LaLuH6 (R-3m)

LaLuH6 was built from LaCeH6 (R-3m; itself made from LaH3 by substitution) by replacing Ce by Lu.

Method
The geometry is from PBE (VASP, 520 eV cutoff) under symmetry constraints. Values from the machine-learned potential PET-OMat-S follow a separate relaxation.

Computing times, on virtual CPUs of a shared server
Method | k-points | One run
PBE (VASP) | 12×12×12 | not given
r2SCAN (GPAW) | 12×12×12 | 33 min on 4 CPUs
PET-OMat-S | n/a | under 1 s on 1 CPU
One run is the wall time to compute the 8-atom cell from scratch, at fixed geometry with those k-points, plus any analysis of its bands, orbitals and charges, which differs between methods.

The density of states is a broadened average over interpolated bands, and can be 20% or more from the value at the Fermi level itself. The orbitals' densities at the program's own Fermi level add up to more than the PBE density of states. Two such values in three are over 10% too low, and some by half.

Properties
Formation energy (eV/atom): PBE gives −0.524, PET-OMat-S gives −0.558
Volume per atom (Å³): PBE gives 9.29, PET-OMat-S gives 9.34
Bulk modulus (GPa): PET-OMat-S gives 84
Density of states at E_F (states/eV per atom): PBE gives 0.03

It has no band gap in PBE, and the states at the Fermi level are mainly Lu d and La d.

Stability
At 0 K, PET-OMat-S finds it unstable, with imaginary vibration in a supercell of 64 atoms (down to 72i cm⁻¹).

Structure
{"space_group": "R-3m (No. 166, hexagonal axes)", "abc_angstrom": [3.734, 3.734, 18.459], "angles": [90, 90, 120], "sites": [["H", "6c", 0, 0, 0.2447], ["H", "6c", 0, 0, 0.1141], ["H", "6c", 0, 0, 0.3683], ["La", "3b", 0, 0, 0.5], ["Lu", "3a", 0, 0, 0]]}